Relaxed structures: Mn2FeInN

In Mn2FeInN, every Fe atom was replaced by Al, Co or Ru. Each began in the structure of Mn2FeInN, and the atoms and the lattice relaxed within its symmetry.

Mn2FeInN (P4/mmm), spin-polarized, relaxed in LDA (GPAW) (doubtful):
{"group": "P4/mmm", "cell": {"a": 3.766, "c": 3.801}, "sites": [["Fe", "1a", 0, 0, 0], ["In", "1c", 0.5, 0.5, 0], ["Mn", "2e", 0, 0.5, 0.5], ["N", "1b", 0, 0, 0.5]]}

Mn2FeInN (P4/mmm), spin-polarized, relaxed in SCAN (VASP) (doubtful):
{"group": "P4/mmm", "cell": {"a": 4.101, "c": 3.804}, "sites": [["Fe", "1a", 0, 0, 0], ["In", "1c", 0.5, 0.5, 0], ["Mn", "2e", 0, 0.5, 0.5], ["N", "1b", 0, 0, 0.5]]}

Mn2AlInN (P4/mmm), spin-polarized, relaxed in SCAN (VASP) (doubtful):
{"group": "P4/mmm", "cell": {"a": 4.223, "c": 3.915}, "sites": [["Al", "1a", 0, 0, 0], ["In", "1c", 0.5, 0.5, 0], ["Mn", "2e", 0, 0.5, 0.5], ["N", "1b", 0, 0, 0.5]]}

Mn2CoInN (P4/mmm), spin-polarized, relaxed in SCAN (VASP) (doubtful):
{"group": "P4/mmm", "cell": {"a": 3.997, "c": 3.931}, "sites": [["Co", "1a", 0, 0, 0], ["In", "1c", 0.5, 0.5, 0], ["Mn", "2e", 0, 0.5, 0.5], ["N", "1b", 0, 0, 0.5]]}

Mn2RuInN (P4/mmm), spin-polarized, relaxed in LDA (GPAW):
{"group": "P4/mmm", "cell": {"a": 3.795, "c": 4.043}, "sites": [["In", "1c", 0.5, 0.5, 0], ["Mn", "2e", 0, 0.5, 0.5], ["N", "1b", 0, 0, 0.5], ["Ru", "1a", 0, 0, 0]]}

Mn2RuInN (P4/mmm), spin-polarized, relaxed in SCAN (VASP) (doubtful):
{"group": "P4/mmm", "cell": {"a": 4.015, "c": 4.115}, "sites": [["In", "1c", 0.5, 0.5, 0], ["Mn", "2e", 0, 0.5, 0.5], ["N", "1b", 0, 0, 0.5], ["Ru", "1a", 0, 0, 0]]}

Mn2AlInN (P4/mmm), held on the lattice of Mn2FeInN, spin-polarized, relaxed in PBEsol (VASP):
{"group": "P4/mmm", "cell": {"a": 3.804, "c": 3.859}, "sites": [["Al", "1a", 0, 0, 0], ["In", "1c", 0.5, 0.5, 0], ["Mn", "2e", 0, 0.5, 0.5], ["N", "1b", 0, 0, 0.5]]}

Mn2AlInN (P4/mmm), held on the lattice of Mn2FeInN, spin-polarized, relaxed in SCAN (VASP) (doubtful):
{"group": "P4/mmm", "cell": {"a": 4.102, "c": 3.806}, "sites": [["Al", "1a", 0, 0, 0], ["In", "1c", 0.5, 0.5, 0], ["Mn", "2e", 0, 0.5, 0.5], ["N", "1b", 0, 0, 0.5]]}
